Relaxed structures: NaBiTi2O6

In NaBiTi2O6, every Ti atom was replaced by Zr or Hf. Each began in the structure of NaBiTi2O6, and the atoms and the lattice relaxed within its symmetry.

NaBiHf2O6 (R3), held on the lattice of NaBiTi2O6, relaxed in r2SCAN:
{"group": "R3", "cell": {"a": 5.462, "c": 13.644}, "sites": [["Bi", "3a", 0, 0, 0.781], ["Hf", "3a", 0, 0, 0.0108], ["Hf", "3a", 0, 0, 0.5136], ["Na", "3a", 0, 0, 0.2819], ["O", "9b", 0.0748, 0.3598, 0.5768], ["O", "9b", 0.0846, 0.7363, 0.0827]]}

NaBiHf2O6 (R3), held on the lattice of NaBiTi2O6, relaxed in PBEsol:
{"group": "R3", "cell": {"a": 5.446, "c": 13.569}, "sites": [["Bi", "3a", 0, 0, 0.78], ["Hf", "3a", 0, 0, 0.0109], ["Hf", "3a", 0, 0, 0.5144], ["Na", "3a", 0, 0, 0.2812], ["O", "9b", 0.0734, 0.3601, 0.5771], ["O", "9b", 0.0849, 0.7355, 0.0827]]}
